TaWRu4Pt2 (C2/m)

TaWRu4Pt2 was modelled from TaWRu4Ir2 (C2/m; itself made from TaRu3 by substitution) by replacing Ir by Pt.

r2SCAN: meta-GGA DFT (our DFT code), gave the structure
HSE06: hybrid DFT (our DFT code), relaxed for itself
PBEsol: plane-wave DFT (our DFT code), relaxed for itself

Computing times, on virtual CPUs of a shared AMD EPYC server
Method | k-points | One run
r2SCAN (our DFT code) | 8×8×8 | 2.2 min on 1 CPU
PBEsol (our DFT code) | 8×8×8 | 96 s on 1 CPU
MS-PBEl (VASP) | 8×8×8 | not given
r2SCAN+SOC (our DFT code) | 8×8×8 | 79 s on 4 CPUs
HSE06 (our DFT code) | 7×7×7 | 48 s on 8 CPUs
One run is the wall time to compute the 8-atom cell from scratch, at fixed geometry with those k-points, plus any analysis of its bands, orbitals and charges, which differs between methods.

The resistivity is only the part that phonons cause in a perfect, ordered crystal, by the Boltzmann equation with harmonic phonons and no thermal expansion. In tests, half of 74 compounds measured 1.1 to 2 times r2SCAN's value, or 1.2 to 2.1 times PBEsol's, in part from their defects. A quarter measured more, carbides often several times as much, and a few about a third less than was computed. Spin-orbit coupling is left out, and can matter with Pt or Ta or W: in tests with Ta, W, Re, Ir and Pt, leaving it out put the resistivity 4 to 36% low. The mean over directions is the inverse of the mean conductivity, and is near a polycrystal's value. HSE06 tends to make a metal's bands too wide and its moments too large, so a GGA is often nearer to measurement.

{"space_group": "C2/m (No. 12)", "abc_angstrom": [9.557, 5.442, 5.459], "angles": [90, 124.8, 90], "sites": [["Ru", "4e", 0.25, 0.25, 0], ["Ru", "2a", 0, 0, 0], ["Ru", "2d", 0, 0.5, 0.5], ["Ta", "2c", 0, 0, 0.5], ["W", "2b", 0, 0.5, 0], ["Pt", "4f", 0.25, 0.25, 0.5]]}

At 0 K, r2SCAN finds no imaginary vibration in a supercell of 64 atoms.

Method | Formation energy (eV/atom) | Volume per atom (Å³) | Resistivity from phonons at 300 K (mean over directions), in μΩ cm | Bulk modulus (GPa)
r2SCAN | −0.295 | 14.57 | 18.8 | n/a
HSE06 | −0.376 | 14.38 | n/a | n/a
PBEsol | −0.286 | 14.38 | 17.0 | 323

It has no band gap in r2SCAN, and the states at the Fermi level are mainly Ru d. It has none in HSE06 either.